Computed properties of InAl3B2N6 (P3m1)

This crystal was built from GaAl3B2N6 (P3m1; itself made from AlN by substitution) by replacing Ga by In.

VASP relaxed the cell in PBE, with PBE PAW potentials (B, N, Al, In_d), a 520 eV cutoff, Gaussian smearing of 0.02 eV. That geometry also served for G0W0@PBE (VASP). A copy was also relaxed with the machine-learned potential PET-MAD-S 1.6.

Computing times, on virtual CPUs of a shared server
Method | k-points | One run
PBE (VASP) | 9×9×2 | not given
r2SCAN (GPAW) | 9×9×2 | 10 min on 2 CPUs
HSE06@PBE (GPAW) | 5×5×1 | 1.7 min on 2 CPUs
G0W0@PBE (VASP) | 4×4×1 | not given
PET-MAD-S 1.6 | n/a | under 1 s on 1 CPU
One run is the wall time to compute the 12-atom cell from scratch, at fixed geometry with those k-points, plus any analysis of its bands, orbitals and charges, which differs between methods.

A machine-learned potential finds that this structure, once disturbed, distorts and gains at least 151 meV per atom. The G0W0@PBE gap is rough, as its k-mesh is coarse.

data_InAl3B2N6
_symmetry_space_group_name_H-M 'P3m1'
_symmetry_Int_Tables_number 156
_cell_length_a 3.038
_cell_length_b 3.038
_cell_length_c 14.931
_cell_angle_alpha 90
_cell_angle_beta 90
_cell_angle_gamma 120
loop_
_atom_site_label
_atom_site_fract_x
_atom_site_fract_y
_atom_site_fract_z
B1 0.3333 0.6667 0.355
B2 0.3333 0.6667 0.6624
N1 0.6667 0.3333 0.319
N2 0.3333 0.6667 0.1479
N3 0.6667 0.3333 0.6262
N4 0.3333 0.6667 0.4559
N5 0.6667 0.3333 0.9302
N6 0.3333 0.6667 0.7632
Al1 0.6667 0.3333 0.1918
Al2 0.6667 0.3333 0.4992
Al3 0.6667 0.3333 0.8064
In1 0.3333 0.6667 0.0029

Property | Method and value
Band gap (eV) | PBE gives 0.98, G0W0@PBE gives 1.98
Formation energy (eV/atom) | PBE gives −0.664, PET-MAD-S 1.6 gives −0.857
Volume per atom (Å³) | PBE gives 9.94, PET-MAD-S 1.6 gives 9.76
Harmonic-mean electron mass (m_e) | PBE gives 0.491

In PBE the gap is direct; the valence edge is mainly N p.

At 0 K, PET-MAD-S 1.6 finds it unstable against strain.